Relaxed structures: Cr4N

Films of Cr4N were cut with (010) or (110) faces. Each has the bulk's composition, and bare surfaces. The in-plane lattice was held at the bulk's, and all atoms relaxed.

Cr4N (Fdd2), relaxed in r2SCAN:
{"group": "Fdd2", "cell": {"a": 8.542, "b": 9.315, "c": 5.196}, "sites": [["Cr", "16b", 0.1173, 0.172, 0.003], ["Cr", "16b", 0.1219, 0.1702, 0.4773], ["N", "8a", 0, 0, 0.493]]}

The (010) surface of Cr4N (Fdd2), 9.2 Å film, relaxed in r2SCAN:
20
Lattice="4.9989 -0.0246 0 -2.2765 4.4505 0 0 0 21.415" pbc="T T F"
Cr 0.966 4.129 6.656
Cr 0.406 1.929 6.899
N 2.736 4.365 7.058
Cr 2.803 2.586 7.864
Cr 1.581 0.334 8.043
Cr 4.084 0.401 8.778
Cr 0.402 2.76 8.865
N 3.718 2.101 9.516
Cr 2.1 1.479 10.265
Cr -1.577 3.836 10.265
Cr -0.4 1.491 11.15
Cr 0.923 3.824 11.15
N 1.219 2.113 11.899
Cr 1.585 0.413 12.637
Cr 2.901 2.748 12.55
Cr 4.08 0.322 13.372
Cr 0.304 2.598 13.551
N 0.236 4.378 14.357
Cr 2.905 1.917 14.516
Cr -1.533 4.141 14.759

The (110) surface of Cr4N (Fdd2), 9.4 Å film, relaxed in r2SCAN:
30
Lattice="6.3188 0 0 0 5.1962 0 0 0 21.9031" pbc="T T F"
Cr 1.042 2.487 6.652
Cr 0.298 0.489 7.106
Cr 4.731 1.26 7.475
Cr 4.551 3.623 7.647
N 0.166 3.808 7.632
N 3.387 5.177 7.632
Cr 2.291 1.541 8.083
Cr 2.04 4.082 8.417
Cr 0.082 2.393 9.06
Cr 6.251 4.977 9.235
Cr 3.952 5.139 9.589
Cr 3.935 2.608 9.665
Cr 1.798 1.034 10.578
Cr 1.89 3.695 10.63
N 3.687 1.186 10.952
N 0.527 2.378 10.952
Cr 5.575 1.034 11.325
Cr 5.483 3.695 11.273
Cr 3.438 2.608 12.238
Cr 3.422 5.139 12.314
Cr 1.122 4.977 12.668
Cr 0.973 2.393 12.843
Cr 5.334 4.082 13.486
Cr 5.082 1.541 13.82
Cr 2.822 3.623 14.256
N 0.888 3.808 14.271
N 3.986 5.177 14.271
Cr 2.642 1.26 14.428
Cr 0.756 0.489 14.797
Cr 0.013 2.487 15.251

The (110) surface of Cr4N (Fdd2), 9.4 Å film, relaxed in PBEsol:
30
Lattice="6.2644 0 0 0 5.2168 0 0 0 21.9031" pbc="T T F"
Cr 1.012 2.49 6.683
Cr 0.309 0.48 7.146
Cr 4.693 1.265 7.506
Cr 4.537 3.663 7.657
N 0.181 3.823 7.682
N 3.366 5.188 7.667
Cr 2.289 1.535 8.112
Cr 2.026 4.077 8.409
Cr 0.08 2.397 9.07
Cr 6.2 5.005 9.27
Cr 3.91 5.134 9.612
Cr 3.898 2.597 9.664
Cr 1.793 1.083 10.605
Cr 1.88 3.725 10.652
N 3.655 1.194 10.952
N 0.523 2.422 10.952
Cr 5.517 1.083 11.298
Cr 5.43 3.725 11.251
Cr 3.412 2.597 12.24
Cr 3.4 5.134 12.291
Cr 1.11 5.005 12.633
Cr 0.965 2.397 12.833
Cr 5.284 4.077 13.494
Cr 5.021 1.535 13.791
Cr 2.773 3.663 14.246
N 0.865 3.823 14.221
N 3.944 5.188 14.236
Cr 2.617 1.265 14.397
Cr 0.737 0.48 14.757
Cr 0.034 2.49 15.22
